Trigonal Pb2MgS2Se from first principles

This crystal was derived from Pb2SnS2Se (P3m1; itself made from PbS by substitution) by replacing Sn by Mg.

How was it computed?
Structure relaxed by PBE in the program Quantum ESPRESSO. Also run on that structure: the hybrid HSE06@PBE (GPAW) and LAK (VASP). Relaxed separately: the machine-learned potential PET-OMAD-S.

Computing times, on virtual CPUs of a shared server
Method | k-points | One run
PBE (Quantum ESPRESSO) | 7×7×3 | 3.2 min on 2 CPUs
LAK (VASP) | 7×7×3 | not given
HSE06@PBE (GPAW) | 4×4×2 | not given
PET-OMAD-S | n/a | under 1 s on 1 CPU
One run is the wall time to compute the 6-atom cell from scratch, at fixed geometry with those k-points, plus any analysis of its bands, orbitals and charges, which differs between methods.

Spin-orbit coupling is left out of the properties listed below, though the crystal holds Pb. The formation energy's elemental references include the S8 molecule.

What does the calculation predict?
Property | Method and value
Band gap (eV) | PBE gives 0.58, HSE06@PBE gives 0.98, LAK gives 1.20
Formation energy (eV/atom) | PBE gives −0.775, PET-OMAD-S gives −0.791
Volume per atom (Å³) | PBE gives 24.95, PET-OMAD-S gives 23.83
Bulk modulus (GPa) | PET-OMAD-S gives 56
Harmonic-mean electron mass (m_e) | PBE gives 0.273
Harmonic-mean hole mass (m_e) | PBE gives 0.23

In PBE the gap is indirect; the valence edge is mainly S p, Se p and Pb s.

What is known of its stability?
At 0 K, PET-OMAD-S finds no imaginary vibration in a supercell of 24 atoms.

Where are the atoms?
The crystal is trigonal (P3m1). Its primitive cell in extended XYZ format, in Å:
6
Lattice="2.0535 -3.5567 0 -4.1069 0 0 0 0 -10.2485" pbc="T T T"
S 0 0 -5.42
S 0 -2.371 -1.775
Se -2.053 -1.186 -8.266
Mg 0 -2.371 -6.713
Pb 0 0 -10.186
Pb -2.053 -1.186 -3.51

Mg has 3 S at 2.70 and 3 Se at 2.83 Å.